Relaxed structures: AgGaS2

In AgGaS2, a fraction x of the Ga atoms was replaced by Al. Every composition used one cell of 16 atoms with 4 of these sites, and the atoms and the lattice relaxed.

AgGaS2 (Fdd2), relaxed in HSE06 (VASP):
{"group": "Fdd2", "cell": {"a": 8.15, "b": 8.152, "c": 10.461}, "sites": [["Ag", "8a", 0, 0, 0.1332], ["Ga", "8a", 0, 0, 0.6333], ["S", "16b", 0.0204, 0.2296, 0.7583]]}

AgGaS2 (started in Fdd2), relaxed in PBEsol (VASP) (doubtful: it relaxed to a cell whose proportions differ from the given one's by over 8%):
{"group": "I-42d", "cell": {"a": 5.651, "c": 10.483}, "sites": [["Ag", "4b", 0, 0, 0.5], ["Ga", "4a", 0, 0, 0], ["S", "8d", 0.218, 0.75, 0.125]]}

AgGaS2 (Fdd2), relaxed in r2SCAN (VASP):
{"group": "Fdd2", "cell": {"a": 8.131, "b": 8.134, "c": 10.401}, "sites": [["Ag", "8a", 0, 0, 0.1333], ["Ga", "8a", 0, 0, 0.6333], ["S", "16b", 0.0194, 0.2305, 0.7582]]}

Ag4AlGa3S8 (C2), relaxed in r2SCAN (VASP):
{"group": "C2", "cell": {"a": 8.125, "b": 10.379, "c": 8.123, "beta": 90.01}, "sites": [["Ag", "2a", 0, 0.6254, 0], ["Ag", "2b", 0, 0.1254, 0.5], ["Ag", "4c", 0.2478, 0.8754, 0.7467], ["Al", "2b", 0, 0.6258, 0.5], ["Ga", "2a", 0, 0.1252, 0], ["Ga", "4c", 0.2493, 0.3755, 0.7508], ["S", "4c", 0.0183, 0.2507, 0.7695], ["S", "4c", 0.0214, 0.7491, 0.2718], ["S", "4c", 0.228, 0.5024, 0.5217], ["S", "4c", 0.2306, 0.9999, 0.0179]]}

Ag2AlGaS4 (C2), relaxed in HSE06 (VASP):
{"group": "C2", "cell": {"a": 8.134, "b": 10.413, "c": 5.751, "beta": 134.99}, "sites": [["Ag", "2a", 0, 0.1344, 0], ["Ag", "2b", 0, 0.3843, 0.5], ["Al", "2a", 0, 0.6342, 0], ["Ga", "2b", 0, 0.8843, 0.5], ["S", "4c", 0.2063, 0.758, 0.9579], ["S", "4c", 0.2483, 0.5105, 0.4547]]}

Ag2AlGaS4 (C2), relaxed in r2SCAN (VASP):
{"group": "C2", "cell": {"a": 8.114, "b": 10.361, "c": 5.738, "beta": 134.99}, "sites": [["Ag", "2a", 0, 0.1334, 0], ["Ag", "2b", 0, 0.8834, 0.5], ["Al", "2b", 0, 0.3832, 0.5], ["Ga", "2a", 0, 0.6332, 0], ["S", "4c", 0.2079, 0.507, 0.9562], ["S", "4c", 0.2484, 0.2595, 0.5404]]}

Ag4Al3GaS8 (C2), relaxed in PBEsol (VASP) (doubtful: it relaxed to a cell whose proportions differ from the given one's by over 8%):
{"group": "C2", "cell": {"a": 7.969, "b": 10.448, "c": 7.969, "beta": 90.01}, "sites": [["Ag", "2a", 0, 0.1237, 0], ["Ag", "2b", 0, 0.6254, 0.5], ["Ag", "4c", 0.2481, 0.3746, 0.2463], ["Al", "2a", 0, 0.6243, 0], ["Al", "4c", 0.2498, 0.8745, 0.2512], ["Ga", "2b", 0, 0.1246, 0.5], ["S", "4c", 0.0171, 0.9981, 0.267], ["S", "4c", 0.0196, 0.4999, 0.7684], ["S", "4c", 0.2315, 0.7488, 0.0206], ["S", "4c", 0.2331, 0.2511, 0.5159]]}

Ag4Al3GaS8 (C2), relaxed in r2SCAN (VASP):
{"group": "C2", "cell": {"a": 8.105, "b": 10.349, "c": 8.105, "beta": 90.01}, "sites": [["Ag", "2a", 0, 0.3747, 0], ["Ag", "2b", 0, 0.8745, 0.5], ["Ag", "4c", 0.248, 0.1246, 0.7468], ["Al", "2b", 0, 0.3742, 0.5], ["Al", "4c", 0.2496, 0.6244, 0.7507], ["Ga", "2a", 0, 0.8747, 0], ["S", "4c", 0.021, 0.748, 0.7702], ["S", "4c", 0.0236, 0.2497, 0.2726], ["S", "4c", 0.2273, 0.4989, 0.5242], ["S", "4c", 0.2298, 0.0014, 0.0203]]}

AgAlS2 (Fdd2), relaxed in HSE06 (VASP):
{"group": "Fdd2", "cell": {"a": 8.113, "b": 8.113, "c": 10.383}, "sites": [["Ag", "8a", 0, 0, 0.3844], ["Al", "8a", 0, 0, 0.8842], ["S", "16b", 0.0233, 0.2266, 0.0093]]}

AgAlS2 (Fdd2), relaxed in r2SCAN (VASP):
{"group": "Fdd2", "cell": {"a": 8.094, "b": 8.094, "c": 10.339}, "sites": [["Ag", "8a", 0, 0, 0.3842], ["Al", "8a", 0, 0, 0.8843], ["S", "16b", 0.0227, 0.2274, 0.0093]]}
